Relaxed structures from a DFT study of La on Ti's site in TiO2 (I41/amd)

They can include metastable forms and reference structures, such as a clean host or a free molecule. Learned potentials proposed many of the starting structures, and made any amorphous part.

A periodic cell (LaO48Ti23, charge +2, net moment 1 μB), relaxed in HSE06:
72
Lattice="0 0 9.58 -7.5551 7.5551 0 -9.4438 -1.8888 4.79" pbc="T T T"
Ti -3.845 2.821 1.243
Ti -7.538 6.288 1.286
O -9.352 7.007 1.471
O -5.708 2.796 1.677
O -9.328 5.019 2.984
O -11.304 6.709 3.139
O -7.654 2.675 3.162
O -7.508 6.742 3.175
O -3.917 2.84 3.312
Ti -9.43 3.37 3.26
Ti -9.425 6.862 3.395
Ti -5.611 -0.973 3.616
Ti -5.78 2.756 3.65
O -9.454 0.6 3.996
O -1.948 1.036 4.025
O -13.138 4.694 4.035
O -5.745 0.884 4.057
O -5.813 4.652 4.056
O -9.486 -0.258 4.991
O -9.384 3.675 5.121
O -9.48 6.643 5.398
O -5.639 -0.993 5.589
O -13.208 2.814 5.6
O -5.795 2.776 5.636
Ti -1.964 0.995 5.995
Ti -5.653 4.641 6.045
Ti -13.216 4.7 6.009
Ti -5.687 0.873 6.066
Ti -9.448 5.075 6.242
La -9.469 1.776 6.279
O -3.782 0.919 6.409
O -15.123 4.69 6.39
O -11.33 4.773 6.504
O -7.483 0.769 6.569
O -11.503 0.89 6.591
O -7.525 4.833 6.566
O -1.845 0.797 7.903
O -5.598 0.929 8.041
O -13.243 4.62 7.987
O -5.616 4.626 8.052
O -9.433 4.661 8.081
O -9.419 0.895 8.361
Ti -3.814 0.958 8.408
Ti -15.113 4.609 8.403
Ti -7.612 0.728 8.473
Ti -11.542 0.955 8.486
Ti -7.462 4.547 8.451
Ti -11.397 4.724 8.457
O -7.424 -1.075 8.84
O -7.512 2.735 8.805
O -11.354 2.825 8.806
O -3.639 2.822 8.844
O -11.307 6.599 8.81
O -7.496 6.517 8.955
O -3.9 0.949 10.366
O -15.036 4.612 10.381
O -11.313 4.729 10.399
O -7.474 0.799 10.452
O -11.425 0.936 10.469
O -7.544 4.575 10.461
Ti -11.296 6.652 10.746
Ti -7.413 -1.107 10.783
Ti -7.543 2.588 10.78
Ti -11.351 2.833 10.77
O -9.419 -1.141 11.05
O -9.453 2.741 11.005
O -5.607 -1.027 11.207
O -13.232 2.786 11.227
O -7.527 -1.09 12.731
O -11.272 2.853 12.733
Ti -9.412 -1.321 12.857
Ti -13.162 2.811 13.2

A periodic cell (LaO48Ti23, charge +1, net moment 2 μB), relaxed in HSE06:
72
Lattice="0 0 9.58 -7.5551 7.5551 0 -9.4438 -1.8888 4.79" pbc="T T T"
Ti -3.885 2.867 1.236
Ti -7.53 6.507 1.161
O -9.428 6.631 1.577
O -5.73 2.854 1.671
O -7.534 6.726 3.11
O -7.65 2.751 3.19
O -11.319 6.692 3.173
O -3.948 2.872 3.331
Ti -9.504 3.111 3.459
Ti -9.416 6.745 3.526
Ti -5.628 -0.951 3.599
Ti -5.799 2.805 3.667
O -9.374 4.892 3.84
O -1.857 1.037 4.017
O -13.22 4.719 4.012
O -5.805 4.716 4.016
O -5.722 0.921 4.062
O -9.331 -1.187 5.344
O -9.591 3.08 5.345
O -9.462 6.667 5.516
O -5.65 -0.953 5.578
O -13.245 2.843 5.582
O -5.655 2.818 5.6
Ti -5.553 0.91 6.025
La -9.438 0.952 5.981
Ti -1.848 0.993 5.984
Ti -13.221 4.72 5.992
Ti -5.681 4.711 5.986
Ti -9.467 4.826 5.953
O -15.094 4.65 6.405
O -7.574 4.693 6.369
O -11.351 4.814 6.409
O -3.712 0.919 6.46
O -11.572 0.946 6.626
O -7.31 0.928 6.63
O -9.463 4.609 7.902
O -1.795 1.017 7.974
O -5.679 4.625 7.963
O -13.223 4.712 7.979
O -5.493 0.922 8.126
Ti -7.583 4.587 8.32
O -9.441 0.942 8.443
Ti -15.11 4.677 8.369
Ti -11.334 4.766 8.369
Ti -7.28 0.874 8.513
Ti -11.605 1.015 8.511
Ti -3.646 0.97 8.46
O -7.604 6.44 8.628
O -7.522 -0.968 8.809
O -7.589 2.739 8.81
O -11.347 2.855 8.805
O -11.194 6.616 8.807
O -3.702 2.857 8.856
O -11.383 4.75 10.349
O -7.535 4.664 10.308
O -3.795 0.956 10.392
O -15.073 4.692 10.354
O -7.449 0.907 10.465
O -11.444 0.981 10.462
Ti -7.506 -0.999 10.778
Ti -7.594 2.782 10.777
Ti -11.383 2.885 10.777
Ti -11.32 6.618 10.777
O -9.412 -1.056 11.089
O -9.475 2.951 11.092
O -5.636 -0.98 11.205
O -13.254 2.871 11.204
O -7.53 -0.983 12.736
O -11.358 2.874 12.729
Ti -9.385 -1.22 13.039
O -9.444 0.947 13.115
Ti -13.261 2.837 13.177

A periodic cell (LaO48Ti23, net moment 1 μB), relaxed in HSE06:
72
Lattice="0 0 9.58 -7.5551 7.5551 0 -9.4438 -1.8888 4.79" pbc="T T T"
Ti -7.524 6.508 1.184
Ti -3.847 2.852 1.284
O -9.429 6.633 1.598
O -5.707 2.849 1.682
O -7.532 6.734 3.132
O -7.631 2.749 3.205
O -11.329 6.659 3.191
O -3.885 2.832 3.314
Ti -9.471 3.118 3.427
Ti -9.427 6.744 3.548
Ti -5.647 -0.945 3.619
Ti -5.677 2.795 3.668
O -9.34 4.896 3.86
O -1.923 1.012 4.046
O -13.212 4.72 4.032
O -5.77 4.709 4.027
O -5.72 0.913 4.076
O -9.341 -1.213 5.323
O -9.634 3.083 5.324
O -9.471 6.646 5.542
O -5.678 -0.955 5.601
O -13.235 2.839 5.599
O -5.622 2.81 5.619
La -9.418 0.939 5.879
Ti -1.869 0.983 6.008
Ti -13.216 4.716 6.01
Ti -5.67 4.694 5.998
Ti -9.463 4.804 5.961
Ti -5.571 0.913 6.074
O -15.091 4.651 6.421
O -7.568 4.656 6.375
O -11.348 4.823 6.427
O -3.723 0.926 6.466
O -11.516 0.981 6.615
O -7.341 0.976 6.628
O -9.461 4.58 7.922
O -1.81 1.008 7.979
O -5.665 4.646 7.967
O -13.221 4.708 7.989
O -5.54 0.903 8.114
O -9.434 0.933 8.262
Ti -7.574 4.576 8.327
Ti -15.107 4.68 8.392
Ti -11.332 4.761 8.387
Ti -7.555 0.886 8.5
Ti -11.328 1.002 8.488
Ti -3.758 0.974 8.463
O -7.611 6.421 8.626
O -7.474 -0.984 8.836
O -11.388 2.868 8.832
O -11.201 6.616 8.829
O -7.489 2.759 8.854
O -3.705 2.859 8.867
O -7.529 4.675 10.329
O -3.792 0.958 10.418
O -15.071 4.675 10.373
O -11.388 4.755 10.372
O -7.536 0.905 10.469
O -11.354 0.974 10.46
Ti -7.493 -0.998 10.783
Ti -7.561 2.788 10.807
Ti -11.385 2.877 10.781
Ti -11.313 6.618 10.795
O -9.417 -1.097 11.077
O -9.46 2.989 11.084
O -5.641 -0.956 11.217
O -13.239 2.848 11.212
O -7.541 -0.993 12.746
O -11.35 2.872 12.735
Ti -9.42 -1.249 13.002
O -9.441 0.945 13.03
Ti -13.243 2.826 13.2

A periodic cell (LaO48Ti23, charge -1), relaxed in HSE06:
72
Lattice="0 0 9.58 -7.5551 7.5551 0 -9.4438 -1.8888 4.79" pbc="T T T"
Ti -7.525 6.519 1.153
Ti -3.823 2.845 1.281
O -9.438 6.575 1.599
O -5.679 2.856 1.655
O -7.528 6.691 3.13
O -7.589 2.86 3.168
O -11.339 6.665 3.185
O -3.886 2.78 3.317
Ti -9.464 2.804 3.456
Ti -9.429 6.614 3.547
Ti -5.653 -0.943 3.604
O -9.439 0.924 3.635
Ti -5.674 2.814 3.653
O -9.403 4.83 3.886
O -1.911 0.978 4.029
O -13.213 4.721 4.022
O -5.715 4.725 4.015
O -5.757 0.916 4.071
O -9.509 -1.195 5.326
O -9.559 3.019 5.339
O -9.471 6.623 5.546
O -5.66 -0.952 5.593
O -13.277 2.845 5.58
O -5.636 2.825 5.601
Ti -9.458 4.765 5.912
La -9.411 0.899 6
Ti -1.889 0.935 5.973
Ti -13.214 4.712 5.994
Ti -5.664 4.694 5.99
Ti -5.582 0.912 6.051
O -3.751 0.953 6.443
O -15.104 4.716 6.397
O -7.569 4.686 6.365
O -11.344 4.766 6.405
O -11.526 1.081 6.648
O -7.313 1.009 6.664
O -1.849 0.864 7.924
O -9.461 4.611 7.92
O -5.654 4.626 7.949
O -13.221 4.713 7.965
O -5.527 0.894 8.138
Ti -7.578 4.685 8.318
O -9.427 0.938 8.356
Ti -15.112 4.706 8.385
Ti -11.324 4.738 8.378
Ti -11.323 0.964 8.534
Ti -3.748 0.964 8.455
Ti -7.511 0.94 8.554
O -7.51 6.467 8.637
O -7.479 -0.973 8.835
O -11.396 2.864 8.842
O -11.241 6.596 8.829
O -7.478 2.792 8.853
O -3.671 2.848 8.858
O -7.561 4.693 10.335
O -3.739 0.958 10.412
O -15.095 4.69 10.366
O -11.366 4.744 10.375
O -7.489 0.922 10.489
O -11.394 0.96 10.469
Ti -7.499 -1 10.785
Ti -7.546 2.832 10.804
Ti -11.377 2.882 10.786
Ti -11.306 6.609 10.789
O -9.423 -1.012 11.079
O -9.46 2.89 11.097
O -5.635 -0.956 11.201
O -13.243 2.864 11.195
O -7.53 -1.025 12.733
O -11.364 2.892 12.73
Ti -9.443 -1.011 13.013
Ti -13.241 2.824 13.189

A periodic cell (LaO48Ti23, charge +3, net moment 2 μB), relaxed in DD-RSH-CAM:
72
Lattice="0 0 9.58 -7.5551 7.5551 0 -9.4438 -1.8888 4.79" pbc="T T T"
Ti -3.821 2.861 1.218
Ti -7.52 6.634 1.162
O -5.668 2.854 1.644
O -9.428 6.668 1.62
Ti -9.495 2.556 3.029
O -7.626 2.791 3.089
O -11.284 6.635 3.208
O -7.57 6.618 3.169
O -3.921 2.833 3.295
Ti -9.424 6.907 3.489
Ti -5.642 -0.965 3.624
O -9.48 0.898 3.662
Ti -5.774 2.796 3.654
O -9.446 4.579 3.671
O -1.83 1.06 3.986
O -13.199 4.708 4.039
O -5.716 0.916 4.077
O -5.78 4.696 4.051
O -9.495 3.889 4.754
O -9.429 -1 5.463
O -9.436 6.699 5.491
O -5.571 -0.98 5.594
O -5.75 2.809 5.591
O -13.249 2.853 5.568
La -9.366 1.285 5.929
Ti -5.565 0.905 6.028
Ti -13.253 4.725 6.015
Ti -5.751 4.696 5.996
Ti -1.849 1.069 6.051
O -15.111 4.724 6.428
Ti -9.474 5.153 6.363
O -3.73 0.943 6.463
O -7.661 4.641 6.476
O -11.284 4.705 6.498
O -7.335 0.801 6.624
O -11.495 1.038 6.607
O -1.835 0.845 7.945
O -13.251 4.716 7.986
O -5.676 4.667 7.983
O -5.508 0.973 8.095
O -9.46 4.872 8.145
O -9.423 0.97 8.401
Ti -15.158 4.679 8.418
Ti -7.283 0.838 8.511
Ti -11.592 1.034 8.47
Ti -3.678 0.971 8.454
Ti -7.504 4.665 8.474
Ti -11.438 4.789 8.465
O -7.541 2.768 8.789
O -11.396 2.87 8.802
O -7.479 6.542 8.783
O -7.53 -0.988 8.853
O -3.669 2.857 8.861
O -11.347 6.633 8.86
O -7.381 0.897 10.433
O -11.5 0.974 10.424
O -3.756 0.97 10.408
O -15.168 4.683 10.378
O -11.386 4.742 10.39
O -7.539 4.686 10.363
Ti -7.441 2.793 10.703
Ti -11.543 2.897 10.729
Ti -7.542 -0.992 10.821
Ti -11.357 6.653 10.81
O -9.469 2.702 10.884
O -9.418 -0.938 11.158
O -13.322 2.856 11.183
O -5.631 -0.98 11.254
O -11.357 2.863 12.639
O -7.523 -1.01 12.763
Ti -9.386 -1.061 13.156
Ti -13.256 2.85 13.201

A periodic cell (LaO48Ti23, charge +2, net moment 1 μB), relaxed in DD-RSH-CAM:
72
Lattice="0 0 9.58 -7.5551 7.5551 0 -9.4438 -1.8888 4.79" pbc="T T T"
Ti -3.851 2.821 1.248
Ti -7.539 6.269 1.294
O -9.35 6.965 1.489
O -5.709 2.781 1.689
O -9.347 5.029 3.031
O -11.312 6.723 3.131
O -7.65 2.715 3.162
O -7.507 6.723 3.163
O -3.913 2.833 3.31
Ti -9.436 3.384 3.269
Ti -9.429 6.854 3.408
Ti -5.616 -0.971 3.616
Ti -5.763 2.765 3.66
O -9.44 0.56 3.951
O -1.942 1.036 4.037
O -13.143 4.697 4.044
O -5.752 0.887 4.069
O -5.793 4.661 4.064
O -9.472 -0.284 4.937
O -9.414 3.655 5.136
O -9.48 6.635 5.404
O -5.642 -0.99 5.58
O -13.217 2.817 5.594
O -5.766 2.784 5.628
Ti -1.961 0.989 5.992
Ti -13.22 4.704 6.008
Ti -5.649 4.654 6.039
Ti -5.671 0.878 6.066
La -9.465 1.722 6.226
Ti -9.456 5.057 6.235
O -3.776 0.926 6.42
O -15.127 4.674 6.401
O -11.336 4.79 6.513
O -7.457 0.79 6.586
O -11.516 0.904 6.603
O -7.53 4.818 6.561
O -1.838 0.78 7.888
O -5.578 0.919 8.038
O -13.243 4.642 7.98
O -5.621 4.636 8.037
O -9.435 4.661 8.062
O -9.413 0.93 8.344
Ti -3.804 0.95 8.415
Ti -7.465 4.549 8.44
Ti -15.107 4.624 8.405
Ti -7.598 0.757 8.475
Ti -11.526 0.96 8.486
Ti -11.395 4.725 8.457
O -7.448 -1.058 8.844
O -7.497 2.744 8.829
O -11.382 2.832 8.826
O -11.31 6.597 8.827
O -3.66 2.823 8.857
O -7.497 6.502 8.963
O -7.49 0.807 10.443
O -3.876 0.951 10.36
O -15.03 4.622 10.369
O -7.548 4.568 10.449
O -11.32 4.727 10.392
O -11.417 0.934 10.457
Ti -7.415 -1.094 10.776
Ti -7.548 2.6 10.794
Ti -11.355 2.827 10.776
Ti -11.306 6.649 10.752
O -9.416 -1.149 11.048
O -9.456 2.762 11.031
O -5.612 -1.01 11.213
O -13.231 2.791 11.241
O -7.531 -1.112 12.71
O -11.28 2.865 12.73
Ti -9.414 -1.359 12.84
Ti -13.17 2.811 13.207

A periodic cell (LaO48Ti23, charge +1), relaxed in DD-RSH-CAM:
72
Lattice="0 0 9.58 -7.5551 7.5551 0 -9.4438 -1.8888 4.79" pbc="T T T"
Ti -3.884 2.865 1.233
Ti -7.532 6.506 1.165
O -9.432 6.625 1.59
O -5.726 2.842 1.673
O -7.537 6.715 3.105
O -7.643 2.794 3.171
O -11.326 6.696 3.16
O -3.954 2.856 3.324
Ti -9.498 3.123 3.458
Ti -9.425 6.741 3.525
Ti -5.634 -0.95 3.6
Ti -5.797 2.814 3.665
O -9.408 4.899 3.85
O -1.878 1.033 4.026
O -13.219 4.72 4.02
O -5.779 4.721 4.025
O -5.74 0.924 4.074
O -9.366 -1.193 5.333
O -9.542 3.082 5.336
O -9.457 6.666 5.513
O -5.633 -0.953 5.568
O -13.261 2.843 5.57
O -5.667 2.821 5.588
La -9.439 0.95 5.984
Ti -5.557 0.914 6.023
Ti -1.856 0.985 5.983
Ti -13.221 4.721 5.989
Ti -5.676 4.716 5.986
Ti -9.466 4.825 5.955
O -15.097 4.665 6.412
O -7.569 4.705 6.381
O -11.348 4.791 6.416
O -3.717 0.933 6.462
O -7.306 0.914 6.643
O -11.579 0.969 6.64
O -9.46 4.617 7.896
O -1.8 0.976 7.957
O -5.672 4.626 7.95
O -13.222 4.716 7.963
O -5.487 0.928 8.117
Ti -7.573 4.589 8.318
O -9.442 0.943 8.442
Ti -15.108 4.685 8.37
Ti -11.335 4.757 8.37
Ti -7.266 0.88 8.518
Ti -11.618 1.009 8.517
Ti -3.647 0.962 8.458
O -7.579 6.432 8.639
O -7.509 -0.965 8.822
O -7.565 2.743 8.819
O -11.367 2.852 8.819
O -11.217 6.611 8.815
O -3.691 2.854 8.866
O -15.078 4.696 10.344
O -11.374 4.747 10.342
O -7.542 4.665 10.303
O -3.78 0.954 10.38
O -7.457 0.91 10.455
O -11.436 0.979 10.452
Ti -7.509 -0.995 10.779
Ti -7.588 2.791 10.776
Ti -11.38 2.883 10.778
Ti -11.325 6.615 10.776
O -9.414 -1.049 11.102
O -9.474 2.942 11.105
O -5.64 -0.973 11.214
O -13.25 2.866 11.214
O -7.535 -0.995 12.728
O -11.353 2.881 12.724
Ti -9.39 -1.236 13.036
O -9.444 0.946 13.119
Ti -13.255 2.836 13.178

A periodic cell (LaO48Ti23, net moment 1 μB), relaxed in DD-RSH-CAM:
72
Lattice="0 0 9.58 -7.5551 7.5551 0 -9.4438 -1.8888 4.79" pbc="T T T"
Ti -7.526 6.505 1.185
Ti -3.85 2.851 1.284
O -9.435 6.63 1.607
O -5.706 2.834 1.682
O -7.533 6.708 3.122
O -7.623 2.794 3.183
O -11.333 6.671 3.175
O -3.89 2.834 3.306
Ti -9.462 3.136 3.433
Ti -9.433 6.745 3.544
Ti -5.649 -0.944 3.62
Ti -5.676 2.8 3.666
O -9.378 4.905 3.863
O -13.215 4.718 4.039
O -5.749 4.712 4.039
O -5.731 0.915 4.085
O -1.918 1.008 4.054
O -9.363 -1.222 5.318
O -9.57 3.093 5.321
O -9.473 6.652 5.535
O -5.655 -0.955 5.59
O -13.243 2.839 5.588
O -5.64 2.815 5.606
La -9.43 0.933 5.889
Ti -1.877 0.981 6.008
Ti -13.218 4.718 6.006
Ti -5.663 4.7 5.998
Ti -9.464 4.814 5.965
Ti -5.577 0.917 6.073
O -15.092 4.66 6.43
O -7.563 4.677 6.389
O -11.347 4.795 6.433
O -3.73 0.945 6.468
O -7.34 0.945 6.637
O -11.529 0.977 6.628
O -9.457 4.608 7.912
O -1.814 0.963 7.962
O -5.658 4.638 7.957
O -13.218 4.712 7.976
O -5.537 0.915 8.101
O -9.436 0.936 8.266
Ti -7.563 4.576 8.327
Ti -15.101 4.684 8.393
Ti -11.332 4.753 8.389
Ti -7.556 0.887 8.501
Ti -11.327 0.996 8.493
Ti -3.759 0.967 8.459
O -7.585 6.412 8.635
O -7.484 -0.984 8.847
O -11.382 2.865 8.844
O -11.229 6.61 8.834
O -7.503 2.761 8.855
O -3.695 2.854 8.876
O -7.527 4.674 10.324
O -3.789 0.956 10.401
O -15.069 4.681 10.365
O -11.38 4.753 10.365
O -7.534 0.907 10.457
O -11.351 0.975 10.45
Ti -7.499 -0.994 10.785
Ti -7.558 2.793 10.803
Ti -11.381 2.876 10.784
Ti -11.322 6.618 10.79
O -9.419 -1.093 11.096
O -9.46 2.982 11.1
O -5.646 -0.956 11.228
O -13.235 2.843 11.223
O -7.543 -0.999 12.738
O -11.341 2.881 12.731
Ti -9.421 -1.265 13.01
O -9.442 0.945 13.036
Ti -13.235 2.822 13.201

A periodic cell (LaO48Ti23, charge -1), relaxed in DD-RSH-CAM:
72
Lattice="0 0 9.58 -7.5551 7.5551 0 -9.4438 -1.8888 4.79" pbc="T T T"
Ti -7.526 6.525 1.144
Ti -3.842 2.847 1.286
O -9.437 6.6 1.602
O -5.69 2.847 1.66
O -7.584 2.864 3.147
O -7.526 6.683 3.112
O -11.335 6.662 3.167
O -3.902 2.805 3.316
Ti -9.455 2.81 3.45
Ti -9.426 6.62 3.544
Ti -5.649 -0.947 3.607
O -9.44 0.932 3.639
Ti -5.68 2.813 3.656
O -9.418 4.847 3.887
O -13.215 4.716 4.031
O -5.718 4.723 4.032
O -5.741 0.914 4.085
O -1.92 0.973 4.051
O -9.431 -1.191 5.325
O -9.517 3.044 5.325
O -9.462 6.633 5.541
O -5.638 -0.957 5.583
O -13.259 2.842 5.575
O -5.658 2.824 5.597
Ti -9.46 4.781 5.908
La -9.42 0.922 5.988
Ti -1.891 0.939 5.989
Ti -13.216 4.714 5.994
Ti -5.665 4.702 5.992
Ti -5.585 0.914 6.058
O -15.099 4.691 6.408
O -7.567 4.705 6.378
O -11.343 4.757 6.413
O -3.752 0.942 6.454
O -7.313 0.935 6.664
O -11.549 1.016 6.665
O -1.847 0.882 7.93
O -9.459 4.625 7.905
O -5.652 4.641 7.944
O -13.216 4.714 7.956
O -5.522 0.923 8.126
O -9.435 0.938 8.346
Ti -7.573 4.689 8.32
Ti -15.108 4.703 8.384
Ti -11.319 4.733 8.378
Ti -7.517 0.933 8.543
Ti -11.329 0.954 8.544
Ti -3.749 0.959 8.457
O -7.539 6.465 8.649
O -7.483 -0.98 8.846
O -7.498 2.79 8.849
O -11.391 2.861 8.848
O -11.253 6.595 8.834
O -3.684 2.847 8.874
O -7.551 4.694 10.325
O -3.761 0.954 10.401
O -15.089 4.694 10.358
O -11.36 4.743 10.364
O -7.488 0.921 10.466
O -11.396 0.963 10.465
Ti -7.504 -0.997 10.785
Ti -7.551 2.834 10.79
Ti -11.38 2.88 10.785
Ti -11.315 6.608 10.785
O -9.423 -1.015 11.101
O -9.464 2.892 11.105
O -5.64 -0.965 11.212
O -13.245 2.856 11.205
O -7.521 -1.021 12.722
O -11.362 2.89 12.721
Ti -9.435 -1.001 13.023
Ti -13.234 2.819 13.191

A periodic cell (LaO48Ti23, charge +3, atomic moments summing to 1.7 μB), relaxed in r2SCAN:
72
Lattice="0 0 9.58 -7.5551 7.5551 0 -9.4438 -1.8888 4.79" pbc="T T T"
Ti -3.78 2.854 1.225
Ti -7.521 6.676 1.16
O -5.652 2.85 1.616
O -9.434 6.663 1.58
Ti -9.499 2.607 3.017
O -7.621 2.803 3.097
O -7.573 6.549 3.182
O -11.288 6.63 3.227
O -3.879 2.811 3.286
Ti -9.42 6.867 3.485
Ti -5.649 -0.971 3.628
Ti -5.75 2.777 3.629
O -9.45 4.651 3.608
O -9.514 0.95 3.722
O -5.71 0.908 4.048
O -1.745 1.051 3.969
O -13.226 4.701 4.024
O -5.755 4.671 4.034
O -9.498 3.925 4.731
O -9.447 -0.93 5.533
O -9.441 6.709 5.496
O -5.518 -0.991 5.617
O -13.25 2.843 5.588
O -5.789 2.779 5.608
Ti -5.577 0.892 6.038
La -9.306 1.508 5.959
Ti -13.246 4.713 6.021
Ti -5.775 4.664 6.003
Ti -1.839 1.064 6.057
O -3.729 0.948 6.448
O -15.106 4.754 6.417
Ti -9.482 5.158 6.375
O -11.277 4.631 6.479
O -7.695 4.561 6.461
O -7.375 0.692 6.588
O -11.415 1.023 6.551
O -1.837 0.821 7.979
O -5.693 4.64 8.003
O -13.256 4.691 8.016
O -5.536 1.017 8.091
O -9.466 4.932 8.197
Ti -11.509 1.011 8.44
O -9.407 0.971 8.385
Ti -3.685 0.982 8.447
Ti -15.158 4.652 8.425
Ti -7.334 0.807 8.501
Ti -7.525 4.682 8.499
Ti -11.434 4.789 8.473
O -7.618 2.755 8.741
O -7.579 -1.015 8.846
O -11.332 2.865 8.762
O -3.628 2.86 8.833
O -11.392 6.641 8.833
O -7.458 6.574 8.78
O -11.504 0.972 10.429
O -3.763 0.969 10.43
O -15.206 4.659 10.418
O -11.386 4.74 10.408
O -7.529 4.69 10.392
O -7.368 0.885 10.452
Ti -7.444 2.784 10.689
Ti -11.54 2.883 10.708
Ti -7.557 -1.004 10.847
O -9.475 2.691 10.834
Ti -11.359 6.652 10.808
O -5.646 -1.009 11.239
O -9.421 -0.898 11.171
O -13.337 2.826 11.158
O -11.365 2.907 12.646
O -7.532 -0.981 12.812
Ti -9.401 -0.989 13.228
Ti -13.26 2.842 13.188

A periodic cell (LaO48Ti23, charge +1, atomic moments summing to 1.6 μB), relaxed in r2SCAN:
72
Lattice="0 0 9.58 -7.5551 7.5551 0 -9.4438 -1.8888 4.79" pbc="T T T"
Ti -3.886 2.867 1.245
Ti -7.526 6.503 1.154
O -9.421 6.627 1.564
O -5.734 2.852 1.668
O -7.53 6.704 3.118
O -7.651 2.727 3.199
O -11.313 6.716 3.183
O -3.932 2.848 3.346
Ti -9.514 3.068 3.468
Ti -9.409 6.736 3.524
Ti -5.622 -0.949 3.598
Ti -5.793 2.798 3.668
O -9.403 4.875 3.832
O -1.814 1.038 3.997
O -13.218 4.72 3.995
O -5.801 4.706 4.004
O -5.728 0.919 4.061
O -9.346 -1.174 5.354
O -9.564 3.062 5.359
O -9.462 6.672 5.518
O -5.636 -0.955 5.587
O -13.263 2.846 5.59
O -5.665 2.812 5.618
Ti -9.473 4.825 5.944
Ti -5.554 0.911 6.034
La -9.435 0.954 5.978
Ti -1.847 0.991 5.984
Ti -13.221 4.723 5.988
Ti -5.683 4.707 5.986
O -15.096 4.664 6.393
O -7.578 4.702 6.355
O -11.349 4.8 6.394
O -3.71 0.919 6.455
O -7.324 0.901 6.62
O -11.56 0.987 6.617
O -9.466 4.624 7.909
O -1.795 1.042 7.982
O -5.685 4.599 7.972
O -13.221 4.715 7.987
O -5.51 0.936 8.139
Ti -7.587 4.596 8.315
Ti -15.108 4.674 8.374
Ti -11.332 4.769 8.372
O -9.443 0.943 8.452
Ti -7.322 0.876 8.511
Ti -11.566 1.015 8.511
Ti -3.654 0.975 8.459
O -7.584 6.457 8.619
O -7.545 -0.976 8.798
O -7.63 2.74 8.792
O -11.329 2.865 8.798
O -11.191 6.626 8.796
O -3.698 2.856 8.855
O -7.533 4.657 10.311
O -3.782 0.964 10.409
O -15.072 4.688 10.367
O -11.383 4.755 10.363
O -7.452 0.905 10.479
O -11.442 0.983 10.477
Ti -7.507 -0.996 10.777
Ti -7.598 2.785 10.781
Ti -11.382 2.883 10.777
Ti -11.318 6.623 10.777
O -9.407 -1.052 11.074
O -9.483 2.946 11.081
O -5.632 -0.979 11.191
O -13.258 2.874 11.192
O -11.367 2.841 12.747
O -7.522 -0.957 12.751
Ti -9.377 -1.178 13.041
O -9.445 0.944 13.097
Ti -13.267 2.833 13.178
